Relaxed structures: Cu

Films of Cu with (0001) faces were cut to different thicknesses. Each has the bulk's composition, and bare surfaces. The in-plane lattice was held at the bulk's, and all atoms relaxed.

The (0001) surface of Cu (P63/mmc), 6.2 Å film, relaxed in PBEsol (GPAW):
3
Lattice="2.5314 0 0 -1.2657 2.1923 0 0 0 17.1118" pbc="T T F"
Cu 0 1.462 6.513
Cu 1.266 0.731 8.556
Cu 0 1.462 10.599

The (0001) surface of Cu (P63/mmc), 8.2 Å film, relaxed in PBEsol (GPAW):
4
Lattice="2.5314 0 0 -1.2657 2.1923 0 0 0 19.1677" pbc="T T F"
Cu 0 1.462 6.504
Cu 1.266 0.731 8.556
Cu 0 1.462 10.612
Cu 1.266 0.731 12.664

The (0001) surface of Cu (P63/mmc), 10.3 Å film, relaxed in PBEsol (GPAW):
5
Lattice="2.5314 0 0 -1.2657 2.1923 0 0 0 21.2235" pbc="T T F"
Cu 0 1.462 6.491
Cu 1.266 0.731 8.549
Cu 0 1.462 10.612
Cu 1.266 0.731 12.675
Cu 0 1.462 14.732

The (0001) surface of Cu (P63/mmc), 12.3 Å film, relaxed in PBEsol (GPAW):
6
Lattice="2.5314 0 0 -1.2657 2.1923 0 0 0 23.2794" pbc="T T F"
Cu 0 1.462 6.489
Cu 1.266 0.731 8.543
Cu 0 1.462 10.607
Cu 1.266 0.731 12.673
Cu 0 1.462 14.737
Cu 1.266 0.731 16.79
